Relaxed structures from a DFT study of B on O's site in BeO (P63mc)

They can include metastable forms and reference structures, such as a clean host or a free molecule. Learned potentials proposed many of the starting structures, and made any amorphous part.

A periodic cell (BBe52O51, charge -3), relaxed in r2SCAN with forces of up to 0.11 eV/Å left:
104
Lattice="6.7271 6.991 0 -2.6908 9.3213 0 4.0363 2.3303 8.741" pbc="T T T"
Be -0.006 1.552 0.045
Be 1.314 3.867 0.021
Be 0.004 6.215 0.008
Be 5.373 6.24 0.021
Be 1.353 8.544 0.009
Be 4.06 8.532 0.021
Be -1.348 8.578 0.021
Be -0.029 10.857 0.023
Be 2.709 10.866 0.02
Be 5.412 10.863 0.023
Be 1.33 13.197 0.021
Be 4.036 13.226 0.021
O 1.393 3.991 1.645
O 5.293 6.122 1.644
O -1.274 8.45 1.641
O 3.923 8.536 1.645
O 0.129 10.84 1.641
O 5.346 11.004 1.641
O 4.017 3.848 1.662
O 0.011 6.221 1.664
O 2.681 6.226 1.662
O 1.341 8.533 1.664
B 6.732 8.546 1.731
O 2.731 10.875 1.658
O 4.018 13.24 1.658
Be 2.615 3.046 2.177
Be 4.002 5.396 2.186
Be 1.355 5.46 2.191
Be 5.318 7.733 2.163
Be 0.014 7.751 2.198
Be 2.671 7.765 2.192
Be -1.279 10.059 2.168
Be 1.401 10.09 2.191
Be 4.127 10.064 2.178
Be 6.731 10.175 2.169
Be 2.692 12.429 2.182
Be 5.363 12.48 2.192
Be 4.024 14.856 2.177
Be 6.726 8.543 3.474
O 2.679 3.089 3.843
O 4.012 5.41 3.847
O 1.383 10.091 3.848
O 4.058 10.098 3.846
O 2.694 12.428 3.839
O 4.031 14.776 3.842
O 1.354 5.459 3.851
O 0.013 7.75 3.861
O 5.27 7.707 3.89
O 8.182 7.697 3.892
O 2.669 7.77 3.855
O 6.725 10.227 3.891
O 5.372 12.465 3.852
Be 1.329 3.88 4.384
Be 4.018 3.868 4.359
Be 2.689 6.221 4.373
Be 5.374 6.231 4.381
Be 1.343 8.545 4.383
Be 4.05 8.538 4.388
Be -0.008 10.853 4.383
Be 2.714 10.864 4.36
Be 5.4 10.879 4.388
Be 4.036 13.232 4.361
Be 6.732 13.204 4.383
Be 5.382 15.549 4.394
O 4.037 3.879 5.997
O 2.684 6.229 6.014
O 5.389 6.204 6.024
O 1.338 8.547 6.038
O 9.434 8.536 6.026
O 4.022 8.554 6.043
O 2.696 10.864 6.004
O 5.369 10.89 6.042
O 8.079 10.893 6.026
O 4.045 13.213 6.006
O 6.732 13.204 6.038
O 5.383 15.514 6.051
O 6.73 8.547 6.181
Be 2.679 3.097 6.543
Be 4.041 5.447 6.539
Be 5.417 7.786 6.546
Be 6.731 10.062 6.547
Be 2.7 12.423 6.532
Be 2.695 7.775 6.572
Be 8.04 7.785 6.55
Be 1.344 10.109 6.568
Be 4.042 10.099 6.569
Be 5.381 12.427 6.57
Be 8.083 12.422 6.571
Be 4.029 14.76 6.571
Be 6.721 14.76 6.577
O 4.03 5.491 8.118
O 9.366 10.067 8.124
O 2.744 12.396 8.112
O 6.718 5.425 8.214
O 8.072 7.741 8.229
O 2.682 7.79 8.208
O 5.366 7.769 8.223
O 4.046 10.094 8.206
O 6.718 10.113 8.223
O 5.402 12.429 8.207
O 8.086 12.432 8.212
O 6.731 14.755 8.224
O 8.075 17.099 8.21
Be 6.723 8.544 8.723

A periodic cell (BBe52O51, charge -1, net moment 2 μB), relaxed in r2SCAN with forces of up to 0.13 eV/Å left:
104
Lattice="6.7271 6.991 0 -2.6908 9.3213 0 4.0363 2.3303 8.741" pbc="T T T"
Be 1.324 3.88 -0.001
Be 0.004 6.214 0.004
Be 5.373 6.23 0
Be 1.35 8.546 0.004
Be 4.043 8.537 0.001
Be 2.7 10.872 0.006
Be 5.395 10.874 0
Be 1.336 13.204 0.01
Be 4.032 13.216 0.007
O 1.363 3.931 1.657
O 4.028 3.866 1.664
O -0.003 6.215 1.665
O 2.685 6.223 1.667
O 5.338 6.177 1.658
O -1.314 8.499 1.651
O 1.333 8.543 1.663
O 3.98 8.545 1.659
B 6.725 8.547 1.687
O 0.06 10.861 1.652
O 2.705 10.879 1.657
O 5.361 10.938 1.654
O 4.023 13.23 1.658
Be 2.674 3.091 2.189
Be 4.012 5.41 2.192
Be 1.353 5.459 2.195
Be 0.008 7.747 2.203
Be 5.225 7.687 2.247
Be 2.662 7.771 2.195
Be -1.194 10.009 2.236
Be 1.381 10.095 2.197
Be 4.055 10.097 2.192
Be 6.722 10.278 2.245
Be 2.692 12.43 2.192
Be 5.359 12.464 2.198
Be 4.025 14.788 2.19
Be 6.722 8.547 3.635
O 2.682 3.099 3.841
O 4.025 5.425 3.846
O 1.349 5.45 3.847
O 2.673 7.771 3.849
O 1.361 10.097 3.845
O 4.049 10.096 3.846
O 2.689 12.43 3.841
O 5.371 12.451 3.848
O 4.032 14.772 3.841
O 5.295 7.724 3.871
O 8.151 7.719 3.864
O 0 7.758 3.856
O 6.721 10.195 3.872
Be 1.343 3.889 4.398
Be 4.026 3.879 4.372
Be 2.686 6.22 4.378
Be 5.378 6.215 4.401
Be 1.339 8.546 4.385
Be 4.028 8.546 4.407
Be 0.002 10.87 4.399
Be 2.7 10.869 4.37
Be 5.378 10.887 4.406
Be 4.032 13.221 4.373
Be 6.728 13.205 4.386
Be 5.378 15.535 4.409
O 4.037 3.883 6.009
O 2.682 6.227 6.017
O 5.386 6.209 6.028
O 1.339 8.547 6.033
O 9.426 8.542 6.027
O 4.022 8.552 6.042
O 2.693 10.867 6.01
O 5.367 10.888 6.041
O 8.069 10.889 6.025
O 4.043 13.21 6.012
O 6.729 13.206 6.034
O 5.381 15.522 6.046
O 6.728 8.547 6.154
Be 2.675 3.103 6.538
Be 4.035 5.453 6.537
Be 2.701 12.423 6.531
Be 2.69 7.774 6.571
Be 5.413 7.79 6.551
Be 8.039 7.786 6.553
Be 1.342 10.104 6.564
Be 4.037 10.098 6.571
Be 6.723 10.063 6.551
Be 5.382 12.43 6.57
Be 8.076 12.426 6.568
Be 4.031 14.76 6.567
Be 6.724 14.761 6.574
O 4.029 5.475 8.141
O 9.38 10.079 8.143
O 2.729 12.407 8.136
O 6.719 5.435 8.216
O 2.684 7.781 8.217
O 5.372 7.766 8.231
O 8.076 7.753 8.233
O 4.038 10.098 8.217
O 6.72 10.11 8.229
O 5.388 12.433 8.217
O 8.082 12.431 8.217
O 6.726 14.758 8.223
O 8.07 17.096 8.214
Be 4.038 3.882 8.667
Be 6.725 8.546 8.729
Be 2.688 10.891 8.738
Be 4.022 13.2 8.739

A periodic cell (BBe52O51, charge +1), relaxed in r2SCAN with forces of up to 0.11 eV/Å left:
104
Lattice="6.7271 6.991 0 -2.6908 9.3213 0 4.0363 2.3303 8.741" pbc="T T T"
Be 0.008 6.187 0.02
Be 2.689 6.201 0.003
Be 2.689 10.863 0.006
Be 1.339 13.179 0.006
Be 4.034 13.184 0.002
Be 1.395 3.885 0.115
Be 5.333 10.88 0.117
B 6.73 9.011 1.254
O 5.374 6.203 1.642
O -1.341 8.527 1.634
O 1.354 8.557 1.645
O 4.096 8.571 1.624
O -0.06 10.89 1.625
O 4.018 13.235 1.649
O 4.033 3.88 1.662
O 1.409 4.011 1.732
O 0.004 6.244 1.669
O 2.715 6.255 1.658
O 2.676 10.877 1.653
O 5.312 11.008 1.73
Be 2.679 3.129 2.21
Be 4.029 5.433 2.182
Be 1.369 5.523 2.219
Be 5.346 7.72 2.181
Be 0.013 7.78 2.191
Be 2.706 7.796 2.177
Be -1.323 10.037 2.172
Be 1.339 10.1 2.176
Be 4.039 10.133 2.213
Be 2.692 12.431 2.18
Be 5.358 12.514 2.223
Be 4.031 14.762 2.173
Be 6.713 10.349 2.36
O 2.682 3.107 3.849
O -0.001 7.786 3.841
O 2.703 7.786 3.828
O 5.398 7.78 3.808
O 8.045 7.776 3.799
O 1.332 10.1 3.816
O 4.04 10.101 3.847
O 2.697 12.426 3.833
O 4.036 14.77 3.825
O 4.039 5.438 3.865
O 1.353 5.48 3.862
O 6.721 10.175 3.932
O 5.381 12.467 3.864
Be 4.039 3.845 4.326
Be 2.678 6.249 4.35
Be 5.414 6.234 4.335
Be -0.014 10.862 4.349
Be 1.349 3.924 4.404
Be 1.344 8.551 4.37
Be 4.044 8.556 4.371
Be 6.726 8.584 4.36
Be 2.685 10.859 4.352
Be 5.36 10.914 4.415
Be 4.041 13.222 4.368
Be 6.726 13.23 4.396
Be 5.377 15.54 4.371
O 4.04 3.856 6.016
O 2.712 6.199 6.033
O 5.376 6.196 6.019
O 1.356 8.521 6.024
O 4.045 8.524 6.021
O 6.717 8.533 6.025
O 9.405 8.506 5.986
O 2.687 10.838 5.986
O 5.364 10.879 6.047
O 8.071 10.885 6.03
O 4.044 13.206 6.007
O 6.737 13.199 6.04
O 5.372 15.519 6.022
Be 4.043 5.408 6.189
Be 2.643 3.055 6.488
Be 8.059 7.744 6.549
Be 1.342 10.072 6.537
Be 2.742 12.374 6.483
Be 2.704 7.758 6.572
Be 5.378 7.756 6.57
Be 4.035 10.076 6.557
Be 6.715 10.092 6.553
Be 5.388 12.426 6.566
Be 8.077 12.424 6.579
Be 4.037 14.742 6.565
Be 6.729 14.749 6.561
O 9.355 9.99 8.102
O 2.763 12.318 8.095
O 6.702 5.413 8.219
O 2.709 7.72 8.223
O 5.369 7.713 8.223
O 8.05 7.725 8.205
O 4.051 10.048 8.205
O 6.723 10.08 8.205
O 5.39 12.418 8.213
O 8.096 12.415 8.226
O 6.725 14.743 8.213
O 8.072 17.06 8.194
Be 4.044 3.548 8.451
O 4.036 5.177 8.714
Be 9.391 8.48 8.723
Be 2.717 10.807 8.72
Be 8.077 10.85 8.708
Be 5.385 10.858 8.733
Be 4.032 13.175 8.711

A periodic cell (BBe52O51, charge +3), relaxed in r2SCAN with forces of up to 0.13 eV/Å left:
104
Lattice="6.7271 6.991 0 -2.6908 9.3213 0 4.0363 2.3303 8.741" pbc="T T T"
Be 0.004 6.2 0.026
Be 2.697 6.209 0.034
Be 1.335 8.539 0.013
Be 2.671 10.891 0.02
Be 1.358 13.216 0.028
Be 4.037 13.211 0.018
Be 1.394 3.87 0.097
Be 5.416 6.18 0.097
Be 3.946 8.595 0.066
Be 5.293 10.924 0.066
B 6.32 8.781 0.754
O -1.361 8.569 1.643
O 1.345 3.885 1.734
O 4.018 3.888 1.723
O -0.008 6.219 1.67
O 2.69 6.217 1.694
O 5.366 6.214 1.732
O 1.328 8.548 1.661
O 3.991 8.565 1.697
O -0.032 10.886 1.667
O 2.679 10.885 1.668
O 5.341 10.903 1.696
O 4.033 13.222 1.667
Be 2.679 3.101 2.21
Be 4.014 5.44 2.209
Be 1.333 5.47 2.208
Be 0.004 7.76 2.201
Be 2.644 7.775 2.219
Be -1.21 10.008 2.244
Be 1.36 10.089 2.186
Be 4 10.119 2.243
Be 2.708 12.426 2.185
Be 5.372 12.469 2.22
Be 4.044 14.758 2.209
Be 5.246 7.73 2.275
Be 6.689 10.236 2.274
O 1.326 5.455 3.846
O 5.39 7.781 3.849
O 8.055 7.769 3.823
O 1.342 10.089 3.832
O 6.713 10.096 3.849
O 4.06 14.76 3.846
O -0.004 7.779 3.853
O 2.684 7.776 3.856
O 4.035 10.093 3.865
O 2.713 12.419 3.853
O 5.391 12.429 3.856
O 2.695 3.103 3.976
O 4.042 5.436 3.971
Be 4.098 3.853 4.227
Be 1.264 3.943 4.356
Be 2.61 6.265 4.355
Be 5.475 6.252 4.355
Be 1.34 8.542 4.398
Be 4.027 8.553 4.409
Be 6.724 8.554 4.404
Be 0.005 10.779 4.353
Be 2.695 10.841 4.368
Be 5.357 10.884 4.409
Be 4.076 13.211 4.369
Be 6.71 13.226 4.401
Be 5.392 15.521 4.408
Be 2.635 3.073 5.91
Be 4.044 5.502 5.926
O 2.681 6.216 6.019
O 5.412 6.211 6.019
O 1.354 8.543 6.048
O 4.052 8.517 6.046
O 6.735 8.54 6.047
O 9.423 8.526 6.014
O 2.71 10.831 6.006
O 5.393 10.868 6.048
O 8.06 10.887 6.015
O 4.086 13.212 6.009
O 6.747 13.211 6.048
O 4.043 3.879 6.108
O 5.389 15.547 6.051
Be 2.904 12.307 6.466
Be 2.697 7.772 6.581
Be 5.39 7.758 6.598
Be 8.074 7.769 6.598
Be 1.356 10.081 6.574
Be 4.065 10.057 6.573
Be 6.725 10.084 6.585
Be 5.428 12.425 6.575
Be 8.072 12.436 6.582
Be 4.066 14.759 6.581
Be 6.735 14.765 6.584
Be 4.125 3.825 7.678
O 2.752 12.395 8.099
O 6.725 5.439 8.24
O 2.699 7.741 8.229
O 4.045 10.073 8.217
O 6.751 10.092 8.234
O 5.389 12.426 8.225
O 8.074 12.426 8.235
O 6.727 14.769 8.24
O 8.074 17.107 8.225
O 5.38 7.716 8.252
O 8.105 7.802 8.256
O 4.02 5.189 8.577
O 9.624 10.236 8.579
Be 2.707 10.855 8.73
Be 4.055 13.206 8.734

A periodic cell (BBe52O51, charge -2, net moment 1 μB), relaxed in r2SCAN with forces of up to 0.13 eV/Å left:
104
Lattice="6.7271 6.991 0 -2.6908 9.3213 0 4.0363 2.3303 8.741" pbc="T T T"
Be 1.32 3.871 0.012
Be 0.002 6.213 0.006
Be 5.378 6.236 0.013
Be 1.352 8.544 0.006
Be 4.049 8.537 0.007
Be -1.339 8.569 0.009
Be -0.017 10.86 0.012
Be 2.702 10.872 0.012
Be 5.397 10.87 0.006
Be 1.334 13.202 0.017
Be 4.033 13.224 0.013
O -1.285 8.455 1.646
O 3.929 8.552 1.647
O 0.104 10.853 1.647
O 5.324 10.989 1.642
O 1.35 3.924 1.653
O 4.021 3.873 1.665
O 0.009 6.212 1.662
O 2.677 6.215 1.662
O 5.333 6.194 1.654
O 1.339 8.531 1.663
B 6.768 8.53 1.715
O 2.711 10.879 1.658
O 4.015 13.239 1.659
Be 2.648 3.067 2.181
Be 1.346 5.435 2.189
Be 4.018 5.426 2.185
Be 0.015 7.743 2.201
Be 2.662 7.762 2.194
Be 5.256 7.794 2.206
Be -1.233 10.016 2.187
Be 1.386 10.09 2.191
Be 4.068 10.094 2.181
Be 6.633 10.2 2.201
Be 2.685 12.433 2.182
Be 5.36 12.48 2.193
Be 4.031 14.82 2.18
Be 6.748 8.535 3.548
O 2.683 3.091 3.839
O 1.354 5.446 3.845
O 4.024 5.419 3.841
O 1.381 10.092 3.844
O 4.049 10.1 3.843
O 2.693 12.43 3.834
O 5.372 12.455 3.849
O 4.036 14.775 3.838
O 0.016 7.748 3.86
O 5.296 7.721 3.869
O 8.183 7.7 3.891
O 2.678 7.766 3.853
O 6.724 10.2 3.872
Be 1.336 3.878 4.384
Be 4.024 3.873 4.363
Be 2.69 6.216 4.372
Be 5.382 6.225 4.383
Be 1.347 8.544 4.383
Be 4.048 8.544 4.393
Be 0.006 10.855 4.392
Be 2.707 10.869 4.366
Be 5.391 10.877 4.393
Be 4.036 13.228 4.366
Be 6.733 13.2 4.38
Be 5.39 15.539 4.403
O 4.036 3.881 6.001
O 2.687 6.224 6.012
O 5.387 6.209 6.022
O 1.343 8.546 6.034
O 4.027 8.548 6.037
O 9.436 8.538 6.029
O 2.7 10.864 6.005
O 5.374 10.885 6.035
O 8.078 10.887 6.024
O 4.049 13.213 6.006
O 6.735 13.202 6.032
O 5.387 15.516 6.051
O 6.732 8.546 6.169
Be 2.682 3.097 6.545
Be 4.041 5.447 6.54
Be 6.732 10.06 6.55
Be 2.704 12.423 6.525
Be 2.695 7.772 6.569
Be 5.42 7.786 6.55
Be 8.043 7.785 6.551
Be 1.348 10.107 6.566
Be 4.045 10.095 6.565
Be 5.385 12.426 6.565
Be 8.081 12.422 6.566
Be 4.032 14.761 6.566
Be 6.726 14.758 6.574
O 4.033 5.479 8.136
O 9.383 10.076 8.144
O 2.745 12.399 8.111
O 6.72 5.429 8.214
O 8.081 7.748 8.234
O 2.681 7.785 8.209
O 5.368 7.765 8.23
O 4.049 10.092 8.205
O 6.721 10.109 8.227
O 5.4 12.429 8.206
O 8.08 12.431 8.211
O 6.729 14.757 8.221
O 8.078 17.1 8.211
Be 4.041 3.881 8.726
Be 6.726 8.541 8.725

A periodic cell (BBe52O51, net moment 3 μB), relaxed in r2SCAN:
104
Lattice="6.7271 6.991 0 -2.6908 9.3213 0 4.0363 2.3303 8.741" pbc="T T T"
Be 1.339 3.886 0
Be 5.373 6.218 0.001
Be -1.345 8.549 0
Be 4.036 8.543 0
Be -0.001 10.869 0.001
Be 2.696 10.877 0.007
Be 5.385 10.879 0.004
Be 1.339 13.204 0.003
Be 4.032 13.213 0.006
B 6.723 8.548 1.65
O 1.362 3.932 1.654
O 4.024 3.87 1.655
O 0.003 6.215 1.653
O 2.687 6.223 1.653
O 5.339 6.178 1.655
O -1.318 8.506 1.653
O 1.338 8.543 1.653
O 3.984 8.541 1.654
O 0.053 10.863 1.653
O 2.709 10.878 1.656
O 5.365 10.933 1.656
O 4.023 13.226 1.656
Be 2.677 3.094 2.188
Be 4.009 5.409 2.189
Be 1.354 5.465 2.191
Be 0.013 7.748 2.193
Be 2.661 7.769 2.192
Be 1.383 10.095 2.189
Be 4.053 10.098 2.191
Be 2.688 12.431 2.186
Be 5.364 12.469 2.19
Be 4.027 14.779 2.189
Be 5.22 7.681 2.257
Be -1.188 10.006 2.254
Be 6.724 10.284 2.258
O 2.684 3.104 3.841
O 1.345 5.448 3.841
O 4.024 5.43 3.842
O 0 7.764 3.845
O 2.679 7.771 3.842
O 1.354 10.095 3.838
O 4.041 10.099 3.841
O 2.689 12.43 3.837
O 5.377 12.442 3.841
O 4.031 14.767 3.839
O 5.337 7.748 3.878
O 8.104 7.746 3.874
O 6.723 10.145 3.878
Be 6.722 8.547 4.322
Be 1.351 3.9 4.387
Be 4.031 3.879 4.367
Be 2.685 6.222 4.375
Be 5.374 6.202 4.387
Be 1.34 8.546 4.382
Be 4.016 8.552 4.395
Be 0.013 10.874 4.384
Be 2.694 10.873 4.366
Be 5.367 10.892 4.394
Be 4.034 13.214 4.367
Be 6.725 13.207 4.382
Be 5.381 15.521 4.394
O 4.036 3.884 6.017
O 2.683 6.224 6.017
O 5.386 6.213 6.022
O 1.34 8.549 6.03
O 6.725 8.548 6.004
O 9.421 8.541 6.021
O 4.027 8.55 6.035
O 2.689 10.868 6.01
O 5.372 10.883 6.034
O 8.07 10.886 6.023
O 4.043 13.211 6.011
O 6.728 13.208 6.03
O 5.379 15.529 6.036
Be 2.676 3.1 6.527
Be 4.033 5.457 6.525
Be 5.384 7.774 6.55
Be 6.723 10.097 6.55
Be 2.708 12.419 6.518
Be 2.685 7.774 6.566
Be 8.065 7.769 6.551
Be 1.345 10.101 6.563
Be 4.032 10.101 6.565
Be 5.383 12.433 6.564
Be 8.072 12.433 6.564
Be 4.034 14.756 6.565
Be 6.725 14.76 6.568
O 2.719 12.412 8.15
O 6.72 5.433 8.215
O 4.033 5.467 8.156
O 2.685 7.774 8.211
O 5.382 7.771 8.201
O 8.065 7.764 8.204
O 4.036 10.097 8.21
O 6.724 10.098 8.201
O 9.393 10.085 8.159
O 5.389 12.43 8.21
O 8.078 12.429 8.214
O 6.726 14.761 8.216
O 8.069 17.097 8.213
Be 4.039 3.883 8.53
Be 4.036 8.545 8.739
Be 6.723 8.547 8.738
Be 5.382 10.874 8.739

A periodic cell (BBe52O51, charge +2, net moment 1 μB), relaxed in r2SCAN:
104
Lattice="6.7271 6.991 0 -2.6908 9.3213 0 4.0363 2.3303 8.741" pbc="T T T"
Be 0.002 6.196 0.024
Be 2.696 6.204 0.01
Be 1.341 8.528 0.002
Be 2.682 10.866 0.011
Be 1.353 13.188 0.014
Be 4.03 13.195 0.005
Be 1.432 3.904 0.101
Be 5.296 10.901 0.1
B 6.726 9.002 1.127
O -1.348 8.549 1.641
O 4.08 8.566 1.634
O -0.046 10.889 1.639
O 4.034 3.883 1.683
O 1.385 3.966 1.728
O 0.001 6.232 1.672
O 2.713 6.238 1.674
O 5.378 6.216 1.658
O 1.348 8.553 1.653
O 2.682 10.877 1.662
O 5.339 10.964 1.721
O 4.024 13.228 1.657
Be 2.694 3.118 2.22
Be 4.032 5.431 2.189
Be 1.363 5.515 2.219
Be 5.302 7.712 2.211
Be 0.01 7.775 2.196
Be 2.691 7.79 2.185
Be -1.272 10.028 2.214
Be 1.35 10.094 2.185
Be 4.025 10.121 2.222
Be 2.698 12.428 2.188
Be 5.36 12.505 2.224
Be 4.038 14.764 2.181
Be 6.716 10.389 2.365
O 0.001 7.78 3.844
O 2.7 7.782 3.831
O 5.397 7.78 3.815
O 8.05 7.776 3.814
O 1.334 10.097 3.825
O 4.044 14.765 3.829
O 2.691 3.107 3.871
O 4.041 5.426 3.927
O 1.344 5.465 3.856
O 4.037 10.096 3.851
O 6.722 10.145 3.902
O 2.691 12.424 3.857
O 5.382 12.45 3.86
Be 4.043 3.829 4.314
Be 5.442 6.24 4.341
Be 1.345 3.918 4.403
Be 2.648 6.257 4.35
Be 1.343 8.549 4.378
Be 4.037 8.554 4.384
Be 6.728 8.567 4.38
Be 2.686 10.848 4.361
Be -0.007 10.852 4.362
Be 5.354 10.901 4.418
Be 4.05 13.218 4.368
Be 6.72 13.225 4.398
Be 5.385 15.531 4.381
Be 4.041 5.454 6.047
O 2.693 6.207 6.025
O 5.393 6.206 6.015
O 1.354 8.525 6.03
O 4.044 8.518 6.03
O 6.719 8.533 6.03
O 9.4 8.502 5.996
O 2.693 10.834 5.997
O 5.364 10.873 6.046
O 8.051 10.88 6.025
O 4.06 13.207 6.007
O 6.738 13.202 6.042
O 5.376 15.519 6.028
O 4.038 3.869 6.157
Be 9.292 10.01 6.484
Be 1.342 10.068 6.548
Be 2.82 12.341 6.478
Be 8.055 7.735 6.564
Be 2.697 7.762 6.575
Be 5.38 7.759 6.577
Be 4.039 10.065 6.567
Be 6.699 10.088 6.565
Be 5.404 12.424 6.57
Be 8.068 12.427 6.576
Be 4.048 14.745 6.568
Be 6.731 14.751 6.568
Be 4.04 3.706 7.943
O 9.36 10.016 8.114
O 2.754 12.346 8.108
O 6.71 5.418 8.226
O 2.706 7.72 8.228
O 5.37 7.715 8.232
O 8.06 7.736 8.218
O 4.04 10.058 8.213
O 6.719 10.08 8.214
O 5.389 12.418 8.217
O 8.091 12.415 8.226
O 6.727 14.745 8.222
O 8.072 17.07 8.202
O 4.038 5.14 8.689
Be 9.408 8.501 8.733
Be 2.7 10.831 8.729
Be 8.061 10.855 8.72
Be 4.045 13.181 8.722

A periodic cell (BBe52O51, charge +5), relaxed in r2SCAN with forces of up to 0.20 eV/Å left:
104
Lattice="6.7271 6.991 0 -2.6908 9.3213 0 4.0363 2.3303 8.741" pbc="T T T"
O 1.362 3.856 1.629
O 4.048 3.863 1.617
O 0.026 6.197 1.612
O 2.715 6.202 1.605
O 5.393 6.214 1.621
O 1.351 8.54 1.615
O 4.066 8.531 1.641
O -1.343 8.55 1.635
O 0.013 10.859 1.631
O 2.733 10.86 1.631
O 5.415 10.86 1.636
O 4.046 13.211 1.613
Be 4.027 5.375 2.146
Be 1.387 5.461 2.144
Be 0.035 7.721 2.148
Be 2.642 7.74 2.117
Be 1.419 10.091 2.147
Be 4.056 10.098 2.129
Be 2.71 12.422 2.146
Be 5.376 12.489 2.114
Be 2.731 3.095 2.162
Be 5.099 7.572 2.228
Be -1.003 9.904 2.242
Be 6.756 10.439 2.228
Be 4.042 14.739 2.156
O 2.72 3.104 3.82
O 1.35 5.404 3.793
O 4.064 5.449 3.806
O 2.673 7.739 3.772
O -0.003 7.776 3.797
O 5.512 7.826 3.773
O 7.995 7.815 3.776
O 6.743 9.954 3.775
O 1.345 10.089 3.802
O 4.085 10.068 3.847
O 2.712 12.416 3.815
O 5.409 12.449 3.772
O 4.048 14.747 3.805
Be 3.887 8.521 4.243
B 6.805 8.499 4.194
Be 5.333 11.01 4.242
Be 4.073 3.881 4.335
Be 2.694 6.19 4.332
Be 1.322 8.542 4.346
Be 2.669 10.888 4.344
Be 4.041 13.201 4.332
Be 6.759 13.213 4.342
Be 1.447 3.906 4.366
Be 5.419 6.118 4.365
Be 0.076 10.915 4.369
Be 5.379 15.438 4.378
Be 5.339 9.345 5.458
O 6.676 8.568 5.758
O 4.118 8.566 5.948
O 5.404 10.792 5.949
O 4.051 3.875 6.039
O 2.713 6.227 5.976
O 5.402 6.175 5.98
O 1.367 8.541 5.986
O 9.409 8.532 5.976
O 2.68 10.874 5.989
O 8.109 10.885 5.982
O 4.069 13.178 5.979
O 6.745 13.189 5.984
O 5.388 15.528 5.982
Be 2.691 3.075 6.5
Be 4.031 5.451 6.488
Be 2.637 7.734 6.548
Be 8.169 7.694 6.546
Be 1.339 10.081 6.54
Be 2.739 12.418 6.492
Be 8.1 12.459 6.535
Be 4.07 14.72 6.546
Be 6.751 14.744 6.537
Be 5.358 7.581 6.619
Be 6.866 10.229 6.622
Be 5.41 12.496 6.552
Be 3.889 10.176 6.667
O 8.079 7.764 8.141
Be 4.056 3.876 8.196
O 4.054 5.429 8.172
O 6.742 5.417 8.178
O 5.407 7.745 8.164
O 2.717 7.761 8.162
O 4.034 10.098 8.204
O 6.757 10.09 8.168
O 9.434 10.092 8.175
O 2.707 12.421 8.176
O 5.401 12.41 8.164
O 8.1 12.42 8.179
O 6.744 14.747 8.168
O 8.079 17.087 8.176
Be 5.415 6.175 8.715
Be 4.047 8.53 8.718
Be 6.755 8.525 8.707
Be 9.434 8.528 8.694
Be 2.669 10.875 8.728
Be 5.392 10.88 8.721
Be 8.107 10.887 8.713
Be 4.06 13.197 8.702
Be 6.75 13.205 8.709
Be 9.432 13.201 8.691
Be 5.403 15.512 8.706
Be 8.075 15.53 8.705

A periodic cell (BBe52O51, charge +4, net moment 1 μB), relaxed in r2SCAN with forces of up to 0.17 eV/Å left:
104
Lattice="6.7271 6.991 0 -2.6908 9.3213 0 4.0363 2.3303 8.741" pbc="T T T"
O 1.357 3.851 1.627
O 4.053 3.875 1.617
O 0.023 6.21 1.615
O 2.703 6.196 1.608
O 5.398 6.22 1.619
O 1.361 8.535 1.617
O 4.068 8.534 1.638
O -1.347 8.552 1.637
O 0.009 10.862 1.629
O 2.718 10.859 1.628
O 5.411 10.859 1.634
O 4.052 13.204 1.612
Be 1.363 5.435 2.146
Be 4.039 5.411 2.146
Be 2.671 7.735 2.119
Be 5.304 7.693 2.126
Be 1.384 10.085 2.15
Be 4.049 10.098 2.116
Be 6.751 10.198 2.125
Be 2.71 12.422 2.144
Be 5.395 12.466 2.115
Be 2.728 3.099 2.153
Be 0.024 7.753 2.151
Be -1.201 10.02 2.15
Be 4.042 14.739 2.152
O 2.715 3.102 3.81
O 1.352 5.409 3.797
O 4.062 5.448 3.802
O 2.673 7.736 3.775
O 0.003 7.774 3.801
O 5.509 7.827 3.801
O 7.988 7.817 3.801
O 6.739 9.954 3.802
O 1.349 10.091 3.805
O 4.087 10.066 3.839
O 2.716 12.412 3.808
O 5.411 12.449 3.775
O 4.052 14.749 3.806
Be 3.92 8.501 4.2
B 6.798 8.502 4.211
Be 5.365 10.991 4.198
Be 4.07 3.88 4.327
Be 2.699 6.186 4.333
Be 1.329 8.543 4.344
Be 2.674 10.885 4.344
Be 4.042 13.2 4.33
Be 6.759 13.213 4.34
Be 1.434 3.901 4.351
Be 5.413 6.13 4.351
Be 0.062 10.906 4.354
Be 5.386 15.46 4.361
Be 5.337 9.346 5.46
O 6.675 8.571 5.794
O 4.051 3.874 5.996
O 2.716 6.223 5.983
O 5.4 6.172 5.981
O 1.368 8.541 5.989
O 9.41 8.537 5.978
O 4.118 8.563 5.952
O 5.407 10.793 5.953
O 2.681 10.878 5.995
O 8.112 10.885 5.983
O 4.064 13.177 5.982
O 6.744 13.189 5.986
O 5.388 15.531 5.982
Be 2.718 3.092 6.51
Be 4.032 5.418 6.502
Be 2.646 7.735 6.543
Be 8.166 7.703 6.544
Be 1.338 10.085 6.536
Be 2.71 12.435 6.505
Be 5.405 12.487 6.545
Be 8.102 12.454 6.534
Be 4.067 14.72 6.541
Be 6.748 14.745 6.533
Be 5.356 7.577 6.622
Be 6.872 10.221 6.626
Be 3.893 10.178 6.662
O 8.079 7.764 8.143
O 4.054 5.425 8.177
O 6.745 5.418 8.175
O 5.406 7.746 8.168
O 2.717 7.762 8.162
O 4.033 10.097 8.201
O 6.752 10.09 8.174
O 9.439 10.094 8.179
O 2.702 12.421 8.18
O 5.398 12.411 8.162
O 8.094 12.422 8.18
O 6.743 14.749 8.168
O 8.081 17.084 8.174
Be 4.056 3.876 8.451
Be 5.415 6.177 8.722
Be 4.046 8.531 8.727
Be 6.754 8.524 8.719
Be 9.434 8.529 8.701
Be 2.672 10.873 8.737
Be 5.39 10.881 8.729
Be 8.105 10.885 8.718
Be 4.058 13.197 8.709
Be 6.744 13.205 8.711
Be 9.431 13.202 8.697
Be 5.402 15.516 8.711
Be 8.078 15.529 8.708
